Relaxed structures: Y2I2Cl

In Y2I2Cl, one Y atom in 12 (next to 1 Cl) was replaced by Zr, Yb or Hf. All runs used one cell of 30 atoms, in which the atoms and the lattice relaxed.

Y2I2Cl (C2/m), relaxed in r2SCAN+D3(BJ):
{"group": "C2/m", "cell": {"a": 17.193, "b": 4.002, "c": 12.036, "beta": 124.2}, "sites": [["Cl", "4i", 0.0431, 0.5, 0.287], ["I", "4i", 0.145, 0, 0.986], ["I", "4i", 0.2446, 0.5, 0.6415], ["Y", "4i", 0.0806, 0, 0.4672], ["Y", "4i", 0.1339, 0.5, 0.7736]]}

Y2I2Cl (C2/m), relaxed in rVV10:
{"group": "C2/m", "cell": {"a": 17.154, "b": 4.023, "c": 12.069, "beta": 123.92}, "sites": [["Cl", "4i", 0.0439, 0.5, 0.286], ["I", "4i", 0.1435, 0, 0.987], ["I", "4i", 0.2475, 0.5, 0.6429], ["Y", "4i", 0.0815, 0, 0.4671], ["Y", "4i", 0.1341, 0.5, 0.7733]]}

Y2I2Cl (C2/m), relaxed in r2SCAN+D3(BJ)-ATM:
{"group": "C2/m", "cell": {"a": 17.294, "b": 4.005, "c": 12.094, "beta": 124.5}, "sites": [["Cl", "4i", 0.0429, 0.5, 0.2883], ["I", "4i", 0.1454, 0, 0.9852], ["I", "4i", 0.2443, 0.5, 0.6422], ["Y", "4i", 0.0804, 0, 0.468], ["Y", "4i", 0.1338, 0.5, 0.7733]]}

Zr substituting for Y (next to 1 Cl) in Y2I2Cl (C2/m), 1 in 12, spin-polarized, relaxed in r2SCAN+D3(BJ):
30
Lattice="8.6247 -5.9634 -0.1129 8.6247 5.9634 -0.1129 1.9427 -5.9634 9.874" pbc="T T T"
I 14.624 0 -0.047
I 5.998 -1.923 0.127
I 5.998 1.923 0.127
Y 13.403 -2.046 2.051
Y 4.778 -3.917 2.163
Zr 4.88 0 2.315
Cl 16.065 -1.962 2.615
Cl 7.441 -4.002 2.728
Cl 7.465 0 2.741
I 10.711 -5.963 3.371
I 10.605 -2.001 3.396
I 10.605 2.001 3.396
Y 15.55 -3.972 4.391
Y 6.842 -5.963 4.537
Y 6.925 -1.991 4.504
Y 12.326 -3.983 5.058
Y 12.264 0 5.097
Y 3.701 -1.981 5.171
I 8.56 0 6.246
I 8.536 -7.938 6.262
I 8.536 -3.989 6.262
Cl 11.774 -5.963 6.868
Cl 11.74 -2.007 6.889
Cl 3.115 -3.956 7.002
Y 14.406 -5.963 7.488
Y 14.379 -1.982 7.477
Y 5.754 -3.981 7.59
I 13.147 -7.953 9.581
I 13.147 -3.974 9.581
I 4.608 -5.963 9.736

Zr substituting for Y (next to 1 Cl) in Y2I2Cl (C2/m), 1 in 12, spin-polarized, relaxed in rVV10:
30
Lattice="8.6124 -5.9932 -0.1134 8.6124 5.9932 -0.1134 1.9402 -5.9932 9.9325" pbc="T T T"
I 14.631 0 -0.054
I 6.021 -1.934 0.118
I 6.021 1.934 0.118
Y 13.379 -2.059 2.069
Y 4.767 -3.934 2.182
Zr 4.86 0 2.33
Cl 16.063 -1.97 2.624
Cl 7.451 -4.023 2.738
Cl 7.462 0 2.749
I 10.654 -5.993 3.375
I 10.549 -2.011 3.402
I 10.549 2.011 3.402
Y 15.544 -3.991 4.422
Y 6.931 -2.003 4.535
Y 6.847 -5.993 4.567
Y 12.298 -4.004 5.082
Y 12.23 0 5.125
Y 3.685 -1.989 5.195
I 8.566 -7.976 6.317
I 8.566 -4.01 6.317
I 8.585 0 6.299
Cl 11.735 -5.993 6.913
Cl 11.707 -2.017 6.937
Cl 3.094 -3.976 7.05
Y 14.389 -5.993 7.528
Y 14.366 -1.996 7.516
Y 5.754 -3.997 7.629
I 13.095 -7.994 9.646
I 13.095 -3.992 9.646
I 4.583 -5.993 9.809

Yb substituting for Y (next to 1 Cl) in Y2I2Cl (C2/m), 1 in 12, relaxed in r2SCAN+D3(BJ):
30
Lattice="8.5577 -6.0316 -0.0752 8.5577 6.0316 -0.0752 1.972 -6.0316 9.955" pbc="T T T"
I 14.552 0 0.018
I 5.988 -2.044 0.074
I 5.988 2.044 0.074
Y 13.335 -1.998 2.145
Yb 4.772 0 2.145
Y 4.777 -4.034 2.22
Cl 15.975 -2.009 2.715
Cl 7.417 -4.023 2.79
Cl 7.433 0 2.813
I 10.536 -6.032 3.513
I 10.569 -2.007 3.49
I 10.569 2.007 3.49
Y 15.438 -4.016 4.503
Y 6.901 -6.032 4.592
Y 6.88 -2.015 4.578
Y 12.201 -4.013 5.219
Y 12.235 0 5.215
Y 3.643 -2.019 5.295
I 8.519 -8.055 6.32
I 8.519 -4.008 6.32
I 8.519 0 6.328
Cl 11.683 -6.032 7.012
Cl 11.674 -2.011 7.005
Cl 3.116 -4.021 7.08
Y 14.318 -6.032 7.622
Y 14.313 -1.995 7.609
Y 5.755 -4.037 7.684
I 13.09 -8.041 9.719
I 13.09 -4.022 9.719
I 4.507 -6.032 9.76

Yb substituting for Y (next to 1 Cl) in Y2I2Cl (C2/m), 1 in 12, relaxed in rVV10:
30
Lattice="8.5476 -6.0416 -0.0638 8.5476 6.0416 -0.0638 1.9837 -6.0416 10.0311" pbc="T T T"
I 14.577 0 0.017
I 6.017 -2.044 0.06
I 6.017 2.044 0.06
Y 4.771 -4.044 2.233
Y 13.319 -1.998 2.169
Yb 4.758 0 2.188
Cl 15.977 -2.029 2.737
Cl 7.43 -4.013 2.8
Cl 7.45 0 2.824
I 10.478 -6.042 3.544
I 10.535 -2.012 3.519
I 10.535 2.012 3.519
Y 6.924 -6.042 4.622
Y 15.433 -4.032 4.563
Y 6.886 -2.009 4.627
Y 12.176 -4.028 5.285
Y 3.628 -2.013 5.348
Y 12.224 0 5.268
I 8.551 -8.071 6.387
I 8.551 -4.012 6.387
I 8.554 0 6.397
Cl 11.651 -6.042 7.11
Cl 11.654 -2.015 7.089
Cl 3.106 -4.027 7.153
Y 14.313 -6.042 7.693
Y 14.313 -1.998 7.689
Y 5.766 -4.044 7.753
I 13.056 -8.054 9.828
I 13.056 -4.029 9.828
I 4.475 -6.042 9.857

Hf substituting for Y (next to 1 Cl) in Y2I2Cl (C2/m), 1 in 12, spin-polarized, relaxed in r2SCAN+D3(BJ):
30
Lattice="8.6413 -5.9486 -0.122 8.6413 5.9486 -0.122 1.9356 -5.9486 9.8594" pbc="T T T"
I 14.645 0 -0.06
I 5.998 -1.895 0.14
I 5.998 1.895 0.14
Y 13.423 -2.055 2.036
Y 4.782 -3.894 2.158
Hf 4.906 0 2.362
Cl 16.089 -1.957 2.596
Cl 7.448 -3.992 2.718
Cl 7.468 0 2.717
I 10.732 -5.949 3.337
I 10.616 -2 3.375
I 10.616 2 3.375
Y 15.579 -3.965 4.373
Y 6.84 -5.949 4.527
Y 6.938 -1.984 4.495
Y 12.36 -3.983 5.013
Y 3.719 -1.965 5.136
Y 12.276 0 5.071
I 8.574 0 6.234
I 8.54 -7.915 6.257
I 8.54 -3.982 6.257
Cl 11.795 -5.949 6.835
Cl 11.758 -2.013 6.856
Cl 3.117 -3.935 6.978
Y 14.393 -1.978 7.448
Y 14.427 -5.949 7.46
Y 5.752 -3.97 7.57
I 13.163 -7.934 9.551
I 13.163 -3.963 9.551
I 4.619 -5.949 9.725

Hf substituting for Y (next to 1 Cl) in Y2I2Cl (C2/m), 1 in 12, spin-polarized, relaxed in rVV10:
30
Lattice="8.6304 -5.9781 -0.1303 8.6304 5.9781 -0.1303 1.9245 -5.9781 9.9183" pbc="T T T"
I 14.654 0 -0.076
I 6.023 -1.913 0.12
I 6.023 1.913 0.12
Y 13.398 -2.067 2.044
Y 4.768 -3.911 2.174
Hf 4.874 0 2.369
Cl 16.085 -1.966 2.595
Cl 7.455 -4.012 2.725
Cl 7.46 0 2.719
I 10.659 -5.978 3.335
I 10.556 -2.01 3.37
I 10.556 2.01 3.37
Y 15.575 -3.982 4.396
Y 6.944 -1.996 4.526
Y 6.841 -5.978 4.554
Y 12.332 -4.004 5.023
Y 12.241 0 5.087
Y 3.702 -1.974 5.153
I 8.567 -7.953 6.308
I 8.567 -4.003 6.308
I 8.597 0 6.287
Cl 11.756 -5.978 6.864
Cl 11.723 -2.024 6.891
Cl 3.092 -3.955 7.021
Y 14.407 -5.978 7.492
Y 14.378 -1.993 7.474
Y 5.748 -3.985 7.605
I 13.105 -7.975 9.605
I 13.105 -3.982 9.605
I 4.589 -5.978 9.799

Hf substituting for Y (next to 1 Cl) in Y2I2Cl (C2/m), 1 in 12, spin-polarized, relaxed in r2SCAN+D3(BJ)-ATM:
30
Lattice="8.6899 -5.9536 -0.1427 8.6899 5.9536 -0.1427 1.9231 -5.9536 9.8674" pbc="T T T"
I 14.716 0 -0.087
I 6.02 -1.897 0.135
I 6.02 1.897 0.135
Y 13.492 -2.056 2.01
Y 4.802 -3.897 2.152
Hf 4.926 0 2.356
Cl 16.16 -1.959 2.573
Cl 7.47 -3.995 2.716
Cl 7.489 0 2.716
I 10.793 -5.954 3.309
I 10.678 -2.002 3.348
I 10.678 2.002 3.348
Y 15.646 -3.968 4.349
Y 6.859 -5.954 4.524
Y 6.956 -1.986 4.492
Y 12.426 -3.987 4.983
Y 12.342 0 5.04
Y 3.736 -1.967 5.125
I 8.597 0 6.227
I 8.562 -7.922 6.252
I 8.562 -3.985 6.252
Cl 11.858 -5.954 6.803
Cl 11.821 -2.014 6.824
Cl 3.131 -3.939 6.967
Y 14.491 -5.954 7.432
Y 14.457 -1.98 7.42
Y 5.767 -3.974 7.563
I 13.226 -7.941 9.524
I 13.226 -3.966 9.524
I 4.633 -5.954 9.719
